Relaxed structures from a DFT study of interstitial C in GaP (F-43m)

They can include metastable forms and reference structures, such as a clean host or a free molecule. Learned potentials proposed many of the starting structures, and made any amorphous part.

A periodic cell (CGa27P27, charge +2), relaxed in r2SCAN:
55
Lattice="-8.178 0 8.178 0 8.178 8.178 -8.178 8.178 0" pbc="T T T"
Ga -0.016 2.613 2.617
Ga -5.471 2.753 2.749
Ga -2.616 5.399 2.788
P -9.543 9.491 4.048
P -4.066 4.084 4.096
P -6.817 6.817 4.06
Ga -5.325 0.115 5.437
Ga -8.176 2.744 5.439
Ga -5.472 5.43 5.424
Ga -2.857 8.145 5.375
Ga -8.172 8.173 5.441
Ga -5.512 10.918 5.439
Ga -10.805 10.953 5.409
Ga -10.897 5.46 5.452
P -6.814 4.058 6.819
P -9.512 6.792 6.799
P -4.162 6.806 6.805
P -12.121 9.557 6.805
P -6.842 9.55 6.805
P -9.53 12.304 6.861
Ga -5.331 2.745 8.066
Ga -2.877 5.376 8.147
Ga -8.167 5.441 8.173
C -15.342 8.146 8.17
Ga -10.802 8.175 8.187
Ga -5.506 8.185 8.173
Ga -0.911 8.19 8.165
Ga -8.165 10.919 8.189
Ga -2.863 10.985 8.204
Ga -13.475 5.425 8.296
P -14.812 9.331 9.344
P -9.529 4.047 9.507
P -6.837 6.811 9.545
P -4.163 9.552 9.545
P -6.809 12.302 9.539
P -12.103 6.783 9.585
P -9.505 9.561 9.569
P -12.335 12.22 9.58
P -9.828 14.873 9.662
Ga -5.519 5.44 10.915
Ga -13.497 8.07 10.927
Ga -8.162 8.187 10.919
Ga -10.893 10.908 10.9
Ga -8.182 13.653 10.883
Ga -2.887 8.2 10.976
P -12.322 9.584 12.228
P -9.516 6.848 12.316
P -6.812 9.54 12.303
P -15.061 12.257 12.263
P -9.542 12.28 12.256
P -12.339 14.954 12.311
Ga -16.337 13.74 13.749
P -9.808 9.694 14.851
P -12.321 12.301 14.951
P -14.745 15.161 15.196

A periodic cell (CGa27P27, charge +4), relaxed in r2SCAN:
55
Lattice="-8.178 0 8.178 0 8.178 8.178 -8.178 8.178 0" pbc="T T T"
Ga -0.063 0.061 0.069
Ga -2.536 2.557 0.109
Ga -5.527 5.54 0.05
Ga -2.529 0.144 2.516
Ga -0.121 2.547 2.532
Ga -5.44 2.736 2.732
Ga -8.11 5.419 2.718
Ga -2.737 5.45 2.739
Ga -5.424 8.112 2.732
P -4.063 4.061 4.068
P -6.782 6.768 4.08
P -9.508 9.512 4.124
Ga -8.116 2.71 5.43
Ga -2.73 2.734 5.442
Ga -5.42 5.413 5.427
Ga -10.603 5.465 5.45
Ga -8.128 8.107 5.432
Ga -2.72 8.111 5.427
Ga -5.539 0.082 5.543
Ga -0.045 5.538 5.527
Ga -5.487 10.597 5.487
P -6.779 4.061 6.785
P -4.069 6.769 6.785
P -12.223 9.517 6.799
P -9.503 12.223 6.785
P -9.483 6.846 6.867
P -6.867 9.45 6.869
Ga -5.426 2.711 8.121
Ga -8.115 5.425 8.119
Ga -2.707 5.419 8.108
Ga -5.428 8.107 8.123
Ga -10.893 8.194 8.2
Ga -8.19 10.888 8.194
P -9.517 4.138 9.517
P -12.232 6.797 9.525
P -6.861 6.851 9.484
P -14.912 9.518 9.542
P -4.128 9.523 9.499
P -12.211 12.21 9.468
P -6.786 12.227 9.512
P -9.532 14.904 9.538
P -9.552 9.55 9.556
Ga -5.442 5.466 10.597
Ga -8.196 8.195 10.895
Ga -10.911 10.898 10.915
P -9.517 6.794 12.232
P -12.236 9.476 12.244
P -6.793 9.518 12.226
P -9.467 12.21 12.222
P -14.667 12.447 12.491
P -12.465 14.685 12.475
C -13.236 13.258 13.226
P -12.501 12.454 14.67
P -9.533 9.519 14.918
P -15.064 15.066 15.068

A periodic cell (CGa27P27), relaxed in r2SCAN:
55
Lattice="-8.178 0 8.178 0 8.178 8.178 -8.178 8.178 0" pbc="T T T"
Ga -5.436 2.839 2.648
Ga -5.422 8.138 2.724
Ga -8.186 10.778 2.721
P -4.074 4.102 4.092
P -6.816 6.804 4.094
P -9.574 9.476 4.125
Ga -5.583 0.669 5.349
Ga -8.191 13.486 5.431
Ga -8.266 2.849 5.481
Ga -2.697 2.758 5.451
Ga -5.445 5.461 5.458
Ga -8.188 8.139 5.486
Ga -2.693 8.14 5.463
Ga -5.432 10.834 5.476
P -6.813 4.111 6.835
P -9.548 6.761 6.846
P -4.074 6.8 6.835
P -6.813 9.489 6.848
P -12.232 9.642 6.856
P -9.547 12.228 6.854
Ga -5.453 2.766 8.213
Ga -8.175 5.434 8.234
Ga -10.922 8.139 8.167
Ga -5.446 8.14 8.216
Ga -2.669 10.775 8.246
Ga -8.186 10.851 8.195
Ga -5.379 13.539 8.182
Ga -10.888 13.616 8.195
P -12.243 6.761 9.538
P -14.955 9.479 9.513
P -12.228 12.234 9.542
P -6.847 12.296 9.494
P -9.536 15.008 9.541
P -9.517 4.023 9.574
P -6.783 6.763 9.59
P -9.538 9.476 9.551
P -4.1 9.485 9.616
Ga -10.859 5.433 10.912
Ga -8.144 8.12 10.944
Ga -10.89 10.855 10.903
Ga -13.655 13.489 10.901
Ga -8.186 13.639 10.897
Ga -11.017 16.247 11.053
P -6.998 9.837 12.101
P -9.588 12.3 12.24
P -9.499 6.762 12.302
P -12.236 9.489 12.274
P -15.006 12.124 12.259
P -12.459 14.708 12.464
C -13.932 15.135 13.315
Ga -10.901 13.536 13.71
P -14.793 14.71 14.783
P -9.476 9.489 14.989
P -12.205 12.116 15.058
Ga -16.203 16.254 16.241

A periodic cell (CGa27P27, atomic moments summing to 1.1 μB), relaxed in r2SCAN:
55
Lattice="-8.178 0 8.178 0 8.178 8.178 -8.178 8.178 0" pbc="T T T"
Ga -0.186 2.672 2.689
P -6.816 6.85 4.034
P -4.09 4.094 4.073
P -9.618 9.516 4.094
Ga -2.698 2.743 5.414
Ga -5.473 5.473 5.405
Ga -8.193 8.198 5.417
Ga -2.735 8.174 5.441
Ga -5.501 10.918 5.421
Ga -5.495 0.02 5.491
P -12.179 9.546 6.736
P -6.813 4.104 6.788
P -9.531 6.809 6.785
P -4.116 6.821 6.791
P -6.844 9.549 6.797
P -9.548 12.284 6.801
Ga -5.23 2.88 7.997
Ga -13.67 5.499 8.177
Ga -8.184 5.452 8.167
Ga -2.753 5.46 8.15
Ga -10.879 8.174 8.162
Ga -5.474 8.193 8.156
Ga -8.194 10.922 8.167
Ga -0.256 8.245 8.25
P -14.268 9.297 9.199
P -9.58 4.098 9.491
P -12.167 6.732 9.53
P -6.833 6.823 9.521
P -9.541 9.547 9.536
P -4.124 9.557 9.522
P -6.835 12.283 9.535
C -15.891 9.519 9.612
P -12.245 12.311 9.552
P -9.655 14.957 9.562
Ga -10.86 5.416 10.904
Ga -5.511 5.438 10.895
Ga -8.183 8.185 10.902
Ga -2.816 8.171 10.914
Ga -10.894 10.918 10.893
Ga -5.471 10.92 10.896
Ga -8.202 13.654 10.876
Ga -13.418 8.064 10.967
P -15.067 12.214 12.203
P -9.541 6.817 12.264
P -12.243 9.571 12.286
P -6.83 9.553 12.27
P -9.547 12.292 12.263
P -12.349 14.983 12.278
Ga -8.193 10.916 13.619
Ga -16.338 13.65 13.636
Ga -10.936 13.651 13.613
P -9.62 9.592 14.943
P -12.338 12.306 14.958
P -15.076 15.081 15.072
Ga -10.976 10.947 16.317

A periodic cell (CGa27P27, charge -2), relaxed in r2SCAN:
55
Lattice="-8.178 0 8.178 0 8.178 8.178 -8.178 8.178 0" pbc="T T T"
Ga -2.354 0.288 2.436
Ga -2.749 5.371 2.757
Ga -5.459 8.133 2.761
P -4.072 3.98 4.145
P -6.787 6.753 4.142
P -9.414 9.547 4.135
Ga -5.426 5.384 5.513
Ga -8.126 8.139 5.537
Ga -2.758 8.12 5.527
Ga -10.899 10.787 5.497
Ga -8.264 13.52 5.548
Ga -5.502 10.8 5.563
P -9.643 6.783 6.737
P -6.859 4.048 6.821
P -12.334 9.418 6.794
P -4.072 6.737 6.929
P -9.562 12.127 6.931
P -6.726 9.379 6.999
Ga -10.837 2.919 7.947
Ga -8.241 5.451 8.159
Ga -10.937 8.13 8.189
Ga -13.637 10.877 8.178
Ga -8.132 10.791 8.274
Ga -5.501 13.52 8.252
Ga -10.901 13.556 8.283
Ga -5.266 8.019 8.563
P -3.858 9.78 9.304
P -9.541 4.077 9.525
P -9.426 14.941 9.516
P -12.292 6.743 9.576
P -6.902 6.667 9.624
P -14.991 9.51 9.559
P -9.578 9.454 9.602
P -12.33 12.252 9.641
P -6.744 12.102 9.678
Ga -16.345 10.905 10.904
Ga -10.93 10.867 10.934
Ga -8.133 13.551 10.936
Ga -8.217 8.083 10.968
Ga -5.277 10.591 10.995
P -4.369 7.83 11.17
Ga -13.7 13.561 11.171
P -9.593 6.729 12.34
P -6.833 9.422 12.337
P -12.286 9.49 12.325
P -9.632 12.313 12.272
P -15.08 12.142 12.387
C -12.681 14.765 12.453
Ga -11.206 13.814 13.403
Ga -8.215 10.876 13.574
Ga -13.675 16.042 13.65
P -12.32 12.35 14.892
P -9.531 9.538 14.963
P -15.073 14.879 15.087
Ga -16.347 16.346 16.344

A periodic cell (CGa27P27, charge -1, atomic moments summing to 0.5 μB), relaxed in r2SCAN:
55
Lattice="-8.178 0 8.178 0 8.178 8.178 -8.178 8.178 0" pbc="T T T"
Ga -2.39 0.195 2.432
Ga -2.726 5.398 2.762
Ga -5.456 8.133 2.758
P -4.079 4.012 4.123
P -6.806 6.759 4.123
P -9.464 9.539 4.096
Ga -5.44 5.394 5.486
Ga -8.179 8.126 5.483
Ga -2.727 8.131 5.495
Ga -10.937 10.782 5.472
Ga -5.476 10.827 5.522
Ga -8.257 13.528 5.539
P -6.828 4.047 6.829
P -9.608 6.77 6.776
P -12.319 9.409 6.819
P -4.077 6.754 6.864
P -6.816 9.454 6.887
P -9.603 12.145 6.886
Ga -10.864 2.829 8.05
Ga -8.178 5.453 8.185
Ga -10.909 8.128 8.206
Ga -16.346 8.171 8.175
Ga -8.185 10.827 8.244
Ga -13.625 10.872 8.195
Ga -5.402 8.126 8.271
Ga -5.476 13.538 8.252
Ga -10.931 13.564 8.251
P -3.982 9.667 9.378
P -9.532 4.081 9.538
P -9.439 14.92 9.484
P -6.776 6.728 9.618
P -12.278 6.753 9.58
P -14.986 9.506 9.564
P -9.549 9.46 9.607
P -6.799 12.151 9.627
P -12.305 12.245 9.652
Ga -5.384 10.752 10.948
Ga -16.344 10.898 10.903
Ga -10.904 10.86 10.944
Ga -8.163 13.566 10.937
Ga -8.15 8.108 10.96
Ga -13.653 13.548 11.181
P -4.364 7.75 11.358
P -9.548 6.75 12.322
P -6.77 9.427 12.345
P -12.276 9.489 12.312
P -9.607 12.293 12.291
P -15.07 12.157 12.368
C -12.645 14.685 12.589
Ga -11.149 13.728 13.503
Ga -8.187 10.87 13.599
Ga -13.68 16.036 13.722
P -9.53 9.53 14.983
P -12.305 12.286 14.961
P -15.084 14.867 15.11

A periodic cell (CGa27P27, charge +1, atomic moments summing to 0.5 μB), relaxed in r2SCAN:
55
Lattice="-8.178 0 8.178 0 8.178 8.178 -8.178 8.178 0" pbc="T T T"
Ga -5.441 2.816 2.657
Ga -5.441 8.127 2.706
Ga -8.221 10.751 2.688
P -4.082 4.107 4.082
P -6.823 6.799 4.085
P -9.593 9.476 4.127
Ga -5.456 0.806 5.449
Ga -2.658 2.817 5.439
Ga -2.703 8.124 5.444
Ga -8.187 13.48 5.38
Ga -8.249 2.815 5.466
Ga -5.455 5.459 5.453
Ga -8.203 8.126 5.467
Ga -5.453 10.802 5.455
P -6.824 4.106 6.825
P -9.573 6.759 6.825
P -4.085 6.798 6.823
P -6.831 9.47 6.833
P -12.141 9.754 6.942
P -9.509 12.276 6.857
Ga -5.467 2.816 8.249
Ga -8.203 5.423 8.206
Ga -10.919 8.131 8.171
Ga -5.467 8.125 8.203
Ga -8.18 10.85 8.178
Ga -2.683 10.75 8.226
Ga -5.371 13.482 8.193
Ga -10.894 13.642 8.194
P -9.539 4.006 9.544
P -12.263 6.756 9.516
P -14.96 9.477 9.494
P -9.544 9.495 9.544
P -6.856 12.278 9.507
P -9.543 15.015 9.545
P -6.818 6.756 9.577
P -4.126 9.477 9.594
P -12.229 12.275 9.579
Ga -10.877 5.421 10.882
Ga -8.175 8.126 10.913
Ga -10.91 10.848 10.91
Ga -13.707 13.482 10.899
Ga -8.193 13.641 10.894
Ga -11.033 16.278 11.032
P -6.949 9.752 12.136
P -15.029 12.088 12.235
P -9.579 12.277 12.231
P -9.509 6.754 12.269
P -12.253 9.468 12.259
P -12.453 14.7 12.461
C -13.633 15.25 13.632
Ga -10.892 13.483 13.715
P -14.806 14.7 14.81
P -9.491 9.478 14.963
P -12.229 12.086 15.034
Ga -16.232 16.277 16.233

A periodic cell (CGa27P27, charge +3, atomic moments summing to 0.5 μB), relaxed in r2SCAN:
55
Lattice="-8.178 0 8.178 0 8.178 8.178 -8.178 8.178 0" pbc="T T T"
Ga -5.506 5.515 0.01
Ga -0.042 0.035 0.055
Ga -2.541 2.54 0.136
Ga -0.032 2.602 2.633
Ga -10.803 8.191 2.648
Ga -5.438 2.731 2.727
Ga -8.111 5.427 2.696
Ga -2.729 5.446 2.732
Ga -5.427 8.116 2.707
P -4.066 4.067 4.072
P -6.783 6.777 4.073
P -9.514 9.507 4.121
Ga -8.131 2.713 5.43
Ga -2.72 2.725 5.437
Ga -5.427 5.422 5.429
Ga -10.623 5.481 5.43
Ga -8.136 8.12 5.432
Ga -2.718 8.124 5.424
Ga -5.527 0.065 5.522
Ga -0.025 5.521 5.508
Ga -5.485 10.615 5.468
P -6.787 4.063 6.79
P -4.068 6.778 6.786
P -12.229 9.52 6.793
P -9.507 12.231 6.781
P -9.487 6.843 6.86
P -6.855 9.458 6.859
Ga -5.431 2.702 8.127
Ga -8.137 5.415 8.133
Ga -2.695 5.43 8.116
Ga -5.423 8.126 8.135
Ga -10.899 8.19 8.192
Ga -8.181 10.898 8.182
P -9.504 4.114 9.545
P -12.235 6.783 9.513
P -6.865 6.853 9.479
P -14.93 9.517 9.533
P -4.115 9.498 9.537
P -9.547 9.553 9.542
P -12.219 12.222 9.467
P -6.775 12.231 9.506
P -9.524 14.925 9.531
Ga -5.444 5.48 10.612
Ga -8.197 8.198 10.895
Ga -10.908 10.904 10.904
P -9.518 6.796 12.236
P -12.238 9.479 12.229
P -6.8 9.527 12.23
P -9.472 12.223 12.214
P -14.696 12.435 12.466
P -12.462 14.733 12.457
C -13.268 13.289 13.24
P -12.472 12.433 14.653
P -9.527 9.514 14.932
P -15.05 15.055 15.046

A periodic cell (CGa27P27, charge -1, atomic moments summing to 0.5 μB), relaxed in r2SCAN:
55
Lattice="-8.178 0 8.178 0 8.178 8.178 -8.178 8.178 0" pbc="T T T"
Ga -8.207 5.51 2.747
Ga -5.705 3.126 3.006
P -9.558 9.522 4.012
P -6.802 6.845 4.09
P -4.048 4.212 4.162
Ga -5.434 0.067 5.375
Ga -2.707 2.719 5.404
Ga -10.944 5.48 5.464
Ga -5.464 5.497 5.487
Ga -8.169 8.209 5.456
Ga -8.301 2.776 5.581
P -4.003 6.768 6.746
P -6.833 4.125 6.841
P -9.532 6.828 6.818
P -6.724 9.523 6.839
P -12.249 9.568 6.792
P -9.472 12.228 6.77
Ga -5.185 8.182 8.14
Ga -10.837 13.591 8.125
Ga -5.436 2.755 8.159
Ga -13.61 5.492 8.167
Ga -8.178 5.474 8.231
Ga -10.876 8.217 8.165
Ga -8.107 10.897 8.181
Ga -2.843 10.71 8.304
C -3.785 9.229 9.23
P -9.593 4.052 9.532
P -12.243 6.851 9.532
P -6.742 6.868 9.496
P -14.974 9.556 9.518
P -9.503 9.568 9.539
P -12.234 12.285 9.519
P -6.872 12.393 9.527
P -9.474 14.957 9.47
P -5.052 9.349 10.469
Ga -2.697 8.195 10.656
Ga -8.174 2.745 10.887
Ga -10.876 5.491 10.894
Ga -5.421 5.495 10.884
Ga -13.611 8.209 10.895
Ga -8.076 8.245 10.888
Ga -10.876 10.935 10.899
P -9.475 6.841 12.219
P -14.956 12.274 12.235
P -12.218 15.051 12.212
P -12.237 9.559 12.258
P -9.556 12.31 12.293
P -6.96 9.65 12.424
Ga -8.139 5.464 13.596
Ga -10.85 8.175 13.585
Ga -13.606 10.931 13.635
P -14.942 15.016 14.943
P -9.587 9.531 15.043
P -12.249 12.237 15.056
Ga -8.134 8.177 16.309

A periodic cell (CGa27P27, atomic moments summing to 1.1 μB), relaxed in r2SCAN:
55
Lattice="-8.178 0 8.178 0 8.178 8.178 -8.178 8.178 0" pbc="T T T"
Ga -8.211 5.515 2.758
Ga -5.782 3.098 3.061
P -9.54 9.546 4.025
P -6.799 6.851 4.092
P -4.07 4.181 4.155
Ga -5.436 0.049 5.412
Ga -2.712 2.715 5.423
Ga -10.93 5.489 5.468
Ga -5.464 5.51 5.498
Ga -8.171 8.202 5.454
Ga -8.288 2.796 5.572
P -9.528 6.83 6.821
P -3.997 6.787 6.767
P -6.744 9.542 6.827
P -12.255 9.564 6.804
P -9.494 12.241 6.778
P -6.825 4.128 6.851
Ga -16.299 8.179 8.13
Ga -5.239 8.205 8.116
Ga -10.851 13.592 8.145
Ga -5.442 2.746 8.172
Ga -13.598 5.476 8.169
Ga -8.18 5.484 8.22
Ga -10.882 8.207 8.164
Ga -2.763 10.754 8.229
Ga -8.139 10.895 8.173
C -3.721 9.282 9.187
P -9.578 4.059 9.53
P -12.245 6.839 9.53
P -6.752 6.872 9.511
P -14.981 9.553 9.53
P -9.517 9.563 9.536
P -12.241 12.279 9.526
P -6.873 12.369 9.531
P -9.476 14.968 9.467
P -4.945 9.358 10.388
Ga -2.658 8.207 10.701
Ga -8.162 2.759 10.887
Ga -10.889 5.473 10.883
Ga -5.423 5.489 10.882
Ga -13.606 8.206 10.891
Ga -8.133 8.225 10.896
Ga -10.885 10.925 10.901
P -9.492 6.811 12.229
P -14.949 12.28 12.235
P -12.229 15.045 12.215
P -12.245 9.559 12.265
P -9.566 12.307 12.29
P -6.968 9.625 12.429
Ga -10.852 8.179 13.578
Ga -13.608 10.936 13.628
Ga -16.316 13.628 13.598
P -9.554 9.523 15.013
P -12.242 12.239 15.037
P -14.945 14.992 14.951

A periodic cell (CGa64P64, charge +2), relaxed in r2SCAN:
129
Lattice="-10.904 0 10.904 0 10.904 10.904 -10.904 10.904 0" pbc="T T T"
Ga -5.479 5.464 0.029
Ga -0.032 2.596 2.604
Ga -2.705 5.418 2.744
Ga -8.189 5.458 2.738
Ga -10.906 8.185 2.72
Ga -5.36 8.123 2.78
Ga -8.025 10.803 2.778
P -4.097 4.076 4.093
P -6.811 6.808 4.094
P -9.543 9.55 4.068
P -12.288 12.219 4.056
Ga -2.711 2.725 5.433
Ga -8.19 8.163 5.445
Ga -10.912 10.898 5.449
Ga -5.479 10.872 5.439
Ga -8.215 13.621 5.441
Ga -5.492 0.011 5.48
Ga -8.189 2.733 5.462
Ga -5.451 5.447 5.456
Ga -2.704 8.16 5.487
Ga -10.914 16.345 5.457
P -6.814 4.081 6.821
P -9.555 6.803 6.81
P -4.097 6.81 6.826
P -12.266 9.528 6.807
P -6.848 9.53 6.808
P -14.968 12.252 6.796
P -9.56 12.26 6.811
P -12.272 14.987 6.819
Ga -5.368 2.768 8.136
Ga -2.887 10.88 8.096
Ga -18.94 10.997 8.136
Ga -10.904 2.728 8.176
Ga -8.189 5.441 8.169
Ga -2.709 5.472 8.178
Ga -16.337 8.172 8.184
Ga -10.908 8.169 8.176
Ga -5.501 8.151 8.164
Ga -13.612 10.899 8.174
Ga -8.205 10.894 8.177
Ga -10.913 13.625 8.182
Ga -5.528 13.639 8.167
Ga -8.214 16.363 8.186
Ga -0.011 8.298 8.306
P -12.266 6.798 9.536
P -6.85 6.796 9.545
P -14.959 9.52 9.535
P -9.557 9.53 9.542
P -4.172 9.529 9.536
P -17.591 12.28 9.527
P -12.266 12.261 9.545
P -6.86 12.267 9.539
P -9.56 14.994 9.547
P -9.545 4.059 9.557
P -14.966 15.01 9.553
P -12.28 17.752 9.582
Ga -18.942 13.671 10.808
Ga -10.913 5.442 10.905
Ga -5.489 5.425 10.888
Ga -2.891 8.091 10.889
Ga -13.61 8.16 10.912
Ga -8.208 8.165 10.908
C -20.775 10.886 10.902
Ga -16.265 10.894 10.913
Ga -10.908 10.899 10.908
Ga -5.524 10.898 10.909
Ga -0.884 10.916 10.899
Ga -13.611 13.633 10.909
Ga -8.204 13.63 10.913
Ga -2.894 13.713 10.922
Ga -10.911 16.359 10.909
Ga -18.923 8.123 11.005
P -20.241 12.056 12.086
P -12.285 4.047 12.233
P -14.958 6.778 12.273
P -9.563 6.797 12.273
P -17.581 9.504 12.305
P -12.266 9.534 12.272
P -6.86 9.527 12.278
P -14.957 12.272 12.287
P -9.556 12.263 12.276
P -4.173 12.269 12.276
P -17.725 14.978 12.295
P -12.264 15 12.278
P -6.847 14.998 12.276
P -15.082 17.662 12.3
P -9.543 17.741 12.257
P -12.548 20.323 12.39
Ga -8.221 5.426 13.637
Ga -10.914 8.172 13.635
Ga -5.527 8.156 13.649
Ga -13.609 10.895 13.647
Ga -8.207 10.899 13.642
Ga -16.335 13.624 13.635
Ga -10.906 13.63 13.637
Ga -13.639 16.351 13.632
Ga -2.899 10.911 13.715
Ga -5.501 13.641 13.655
P -20.495 14.915 14.933
P -12.265 6.804 15.003
P -14.957 9.534 15.029
P -9.562 9.533 15.008
P -17.714 12.281 14.999
P -12.264 12.271 15.009
P -6.85 12.26 15.011
P -14.999 14.997 15.003
P -9.554 14.996 15.003
P -17.777 17.691 15.017
P -12.278 17.726 14.984
P -15.088 20.408 15.05
Ga -8.221 8.168 16.378
Ga -10.912 10.902 16.365
Ga -13.641 13.627 16.354
Ga -16.376 16.352 16.36
Ga -10.923 16.355 16.355
Ga -13.641 19.079 16.361
P -9.545 12.248 17.748
P -15.08 12.294 17.674
P -17.773 15.006 17.703
P -12.282 14.986 17.724
P -15 17.708 17.713
P -17.727 20.415 17.731
P -12.278 9.57 17.762
P -20.491 17.77 17.789
Ga -13.643 16.356 19.084
P -12.548 12.404 20.312
P -15.084 15.037 20.415
P -17.713 17.708 20.432
P -20.215 20.611 20.648

A periodic cell (CGa64P64, atomic moments summing to 1.1 μB), relaxed in r2SCAN:
129
Lattice="-10.904 0 10.904 0 10.904 10.904 -10.904 10.904 0" pbc="T T T"
Ga -8.203 8.208 0.009
Ga -5.452 2.727 2.728
Ga -0.223 2.67 2.676
Ga -8.178 5.452 2.726
Ga -2.747 5.464 2.728
Ga -5.39 8.123 2.734
Ga -7.933 10.759 2.846
P -4.096 4.091 4.093
P -6.81 6.812 4.088
P -9.533 9.552 4.072
P -12.354 12.239 4.137
Ga -8.178 8.177 5.446
Ga -10.91 10.912 5.444
Ga -8.208 13.621 5.423
Ga -8.177 2.726 5.452
Ga -2.751 2.727 5.469
Ga -10.905 5.454 5.455
Ga -5.453 5.453 5.453
Ga -2.706 8.164 5.46
Ga -5.409 10.885 5.482
P -6.81 4.087 6.813
P -9.532 6.811 6.811
P -4.086 6.812 6.814
P -12.259 9.529 6.804
P -6.814 9.537 6.812
P -14.981 12.248 6.797
P -9.546 12.261 6.81
P -12.263 14.987 6.803
Ga -5.39 2.731 8.123
Ga -8.207 0.008 8.216
Ga -8.177 5.447 8.177
Ga -2.706 5.458 8.166
Ga -10.899 8.172 8.17
Ga -5.455 8.172 8.173
Ga -13.618 10.898 8.166
Ga -8.179 10.902 8.175
Ga -2.756 10.89 8.152
Ga -10.906 13.631 8.174
Ga -5.479 13.629 8.157
P -9.536 4.074 9.548
P -12.258 6.804 9.53
P -6.814 6.81 9.539
P -14.971 9.526 9.527
P -9.542 9.537 9.537
P -4.1 9.532 9.537
P -17.613 12.262 9.459
P -12.264 12.262 9.536
P -6.821 12.264 9.539
P -14.972 15 9.525
P -9.542 14.993 9.538
P -12.265 17.723 9.542
Ga -7.932 2.854 10.752
Ga -10.908 5.446 10.912
Ga -5.41 5.481 10.889
Ga -2.762 8.144 10.898
Ga -13.617 8.166 10.897
Ga -8.177 8.175 10.901
Ga -16.318 10.891 10.892
Ga -10.903 10.902 10.903
Ga -5.455 10.9 10.902
Ga -13.624 13.632 10.896
Ga -8.181 13.631 10.904
Ga -2.783 13.655 10.879
Ga -10.906 16.357 10.902
Ga -5.479 16.371 10.897
Ga -0.268 10.949 10.966
P -19.717 12.095 12.084
P -12.346 4.133 12.238
P -14.978 6.796 12.248
P -9.543 6.81 12.262
P -17.611 9.454 12.263
P -12.264 9.534 12.264
P -6.82 9.537 12.267
C -21.394 12.26 12.29
P -14.976 12.261 12.263
P -9.542 12.265 12.267
P -4.101 12.264 12.266
P -17.644 15.048 12.274
P -12.265 14.991 12.266
P -6.819 14.992 12.268
P -14.996 17.715 12.28
P -9.543 17.719 12.268
P -12.371 20.379 12.303
Ga -8.207 5.422 13.62
Ga -10.905 8.173 13.631
Ga -5.482 8.155 13.633
Ga -13.622 10.896 13.633
Ga -8.181 10.903 13.631
Ga -16.328 13.627 13.628
Ga -10.903 13.63 13.63
Ga -13.621 16.359 13.631
Ga -10.908 19.082 13.621
Ga -2.789 10.879 13.66
P -20.5 14.9 14.902
P -12.263 6.801 14.988
P -14.969 9.524 15.002
P -9.541 9.535 14.993
P -12.263 12.265 14.995
P -6.818 12.266 14.994
P -14.979 14.997 14.996
P -9.542 14.995 14.996
P -17.749 17.694 14.992
P -12.264 17.724 14.999
P -15.046 20.419 15.015
P -17.643 12.272 15.052
Ga -21.795 16.318 16.318
Ga -10.905 10.899 16.358
Ga -5.484 10.895 16.375
Ga -13.623 13.63 16.358
Ga -16.363 16.351 16.351
Ga -19.093 19.071 16.365
Ga -13.641 19.079 16.356
P -12.262 9.538 17.726
P -14.992 12.275 17.72
P -9.541 12.265 17.721
P -17.746 14.99 17.696
P -12.265 14.996 17.725
P -20.469 17.714 17.718
P -15.004 17.715 17.716
P -17.751 20.442 17.744
Ga -10.908 13.619 19.08
Ga -19.091 16.362 19.073
Ga -13.641 16.356 19.08
Ga -21.793 19.113 19.119
Ga -16.363 19.081 19.081
P -12.36 12.297 20.386
P -15.043 15.01 20.421
P -17.746 17.739 20.444
P -20.509 20.534 20.543
